Al4SeS3 (Cm)

Al4SeS3 was built from Ga4SeS3 (Cm; itself made from GaS by substitution) by replacing Ga by Al.

Structure relaxed by r2SCAN+D3(BJ) in our DFT code. Relaxed separately: the hybrid HSE06+D3(BJ) (our DFT code) and rVV10 (our DFT code).

Computing times, on virtual CPUs of a shared AMD EPYC server
Method | k-points | One run
r2SCAN+D3(BJ) (our DFT code) | 7×4×7 | 66 s on 1 CPU
rVV10 (our DFT code) | 7×4×7 | 44 s on 1 CPU
M06-SX (VASP) | 4×2×4 | not given
HSE06+D3(BJ) (our DFT code) | 4×3×4 | 70 s on 1 CPU
One run is the wall time to compute the 8-atom cell from scratch, at fixed geometry with those k-points, plus any analysis of its bands, orbitals and charges, which differs between methods. Semilocal runs correct the energies, forces and stresses of HSE06+D3(BJ) (our DFT code) for a coarse k-mesh, and a single run's time leaves them out.

The formation energy's elemental references include the S8 molecule. HSE06+D3(BJ) (our DFT code): In tests on layered crystals, this functional made a layer's own lattice about 1% too small, and put the layers about 3% too close. The HSE06+D3(BJ) k-mesh is coarse, which can put its gap about 0.05 eV off.

The crystal is monoclinic (Cm). Its primitive cell in JSON:
{"lattice_angstrom": [[0.0, 3.6157, 0.0], [-0.8053, 0.0, 6.2052], [8.0653, -1.8079, 0.0018]], "species": ["S", "S", "S", "Al", "Al", "Al", "Al", "Se"], "fractional": [[0.354, 0.1185, 0.708], [0.1435, 0.3809, 0.2869], [0.8549, 0.6179, 0.7098], [0.4185, 0.4722, 0.837], [0.0786, 0.031, 0.1572], [0.9178, 0.9732, 0.8356], [0.5793, 0.5217, 0.1587], [0.6534, 0.8846, 0.3067]]}

Property | r2SCAN+D3(BJ) | HSE06+D3(BJ) | rVV10
Band gap (eV) | 1.63 | 1.86 | 1.33
Formation energy (eV/atom) | −0.988 | −0.969 | −0.942
Volume per atom (Å³) | 22.62 | 21.70 | 23.25
Bulk modulus (GPa) | n/a | 39 | 34
Harmonic-mean hole mass (m_e) | 0.62 | 0.53 | 0.52

In r2SCAN+D3(BJ) the gap is direct; the valence edge is mainly S p and Al p; the conduction edge is mainly Al p. SCAN+rVV10 in the program VASP has no result, as its relaxation didn't settle in 14 steps.

At 0 K, r2SCAN+D3(BJ) finds no imaginary vibration at the zone centre.